CaZnSn (P4/nmm)

The starting structure is a calculated one from the Alexandria database (agm002261136).

Method
r2SCAN: meta-GGA DFT (our DFT code), gave the structure
PBEsol: plane-wave DFT (our DFT code), relaxed for itself

Computing times, on virtual CPUs of a shared AMD EPYC server
Method | k-points | One run
r2SCAN (our DFT code) | 8×8×5 | 33 s on 1 CPU
PBEsol (our DFT code) | 8×8×5 | 25 s on 1 CPU
MS2 (GPAW) | 8×8×5 | not given
SCAN+rVV10 (VASP) | 8×8×5 | not given
HSE06 (our DFT code) | 7×7×4 | 63 s on 4 CPUs
HSEsol (our DFT code) | 7×7×4 | 57 s on 4 CPUs
One run is the wall time to compute the 6-atom cell from scratch, at fixed geometry with those k-points, plus any analysis of its bands, orbitals and charges, which differs between methods.

The plasma energy is the unscreened one, from the bands' slopes on the Fermi surface, which was sampled on a fine grid of its own, and not on the k-mesh. It is not the plasmon's energy, which is shifted by transitions between bands. Among metals that have been measured, Drude fits to optical data mostly come within 10% of such values for simple and noble metals. They are up to about 40% lower for transition metals and their compounds, and lower still for strongly correlated ones. The mean over directions is a root mean square, and can be far from the value in any one direction: here the values in the basal plane and along c differ by a factor of up to 2.7. The resistivity is only the part that phonons cause in a perfect, ordered crystal, by the Boltzmann equation with harmonic phonons and no thermal expansion. In tests, half of 74 compounds measured 1.1 to 2 times r2SCAN's value, or 1.2 to 2.1 times PBEsol's, in part from their defects. A quarter measured more, carbides often several times as much, and a few about a third less than was computed. The mean over directions is the inverse of the mean conductivity, and is near a polycrystal's value.

Structure
Tetragonal, P4/nmm (No. 129, origin choice 1), with a = 4.523 Å, c = 7.190 Å
Ca 2c (1/2, 0, 0.311)
Zn 2a (0, 0, 0)
Sn 2c (0, 1/2, 0.231)

Properties
Property | r2SCAN | PBEsol
Formation energy (eV/atom) | −0.539 | −0.510
Volume per atom (Å³) | 24.51 | 23.79
Resistivity from phonons at 300 K (mean over directions), in μΩ cm | 48.8 | 44.5
Drude plasma energy (mean over directions), in eV | 2.48 | 2.79

It has no band gap in r2SCAN, and the states at the Fermi level are mainly Sn p and Ca d. It has none in HSE06 or HSEsol either.

Stability
At 0 K, r2SCAN finds no imaginary vibration in a supercell of 108 atoms.